Monoclinic CrTa2Se4 from first principles

CrTa2Se4 was modelled from TiTa2Se4 (C2/m) by replacing Ti by Hf, then replacing Hf by Cr.

How was it computed?
The geometry is from PBEsol (VASP, 500 eV cutoff) under symmetry constraints. Single-point runs followed with r2SCAN (VASP). Values from the machine-learned potential PET-OMat-S follow a separate relaxation.

Computing times, on virtual CPUs of a shared AMD EPYC server
Method | k-points | One run
PBEsol (VASP) | 12×7×12 | not given
r2SCAN (VASP) | 12×7×12 | not given
PET-OMat-S | n/a | under 1 s on 1 CPU
PBEsol+DMFT (w2dynamics) | 10×6×10 | 13 min on 8 CPUs
One run is the wall time to compute the 7-atom cell from scratch, at fixed geometry with those k-points, plus any analysis of its bands, orbitals and charges, which differs between methods. DMFT's k-points and times are for primitive cells, which can have fewer atoms, and one run covers its bands and all the iterations of its loop.

The density of states is a broadened average over interpolated bands, and can be 20% or more from the value at the Fermi level itself. The spins were started parallel, and another order may lie lower.

Where are the atoms?
The crystal is monoclinic, C2/m (No. 12), with a = 13.491 Å, b = 3.455 Å, c = 6.259 Å, β = 115.5°. Its sites are Cr 2a (0, 0, 0); Se 4i (0.0983, 0, 0.445), 4i (0.3629, 0, 0.026); Ta 4i (0.2565, 0, 0.320).

What is known of its stability?
At 0 K, PET-OMat-S finds no imaginary vibration in a supercell of 56 atoms.

What does the calculation predict?
Property | PBEsol | PET-OMat-S | r2SCAN
Formation energy (eV/atom) | −0.671 | −0.646 | n/a
Spin moment per atom (μB) | 0.46 | n/a | 0.47
Volume per atom (Å³) | 18.80 | 19.72 | n/a
Bulk modulus (GPa) | n/a | 69 | n/a
Density of states at E_F (states/eV per atom) | 0.50 | n/a | 0.42

It has no band gap in PBEsol, and the states at the Fermi level are mainly Ta d and Cr d. Dynamical mean-field theory (PBEsol+DMFT in w2dynamics; U = 4.5 eV and J = 0.7 eV on Cr d; a static U of 3 eV on Se p) describes the paramagnet at 600 K. Such results depend on U and J, and some true Mott insulators stay metals. The paramagnet is a bad metal, in which d electrons of Cr scatter too strongly to form quasiparticles, so it has no mass enhancement. It has unscreened d moments of up to 3.8 μB.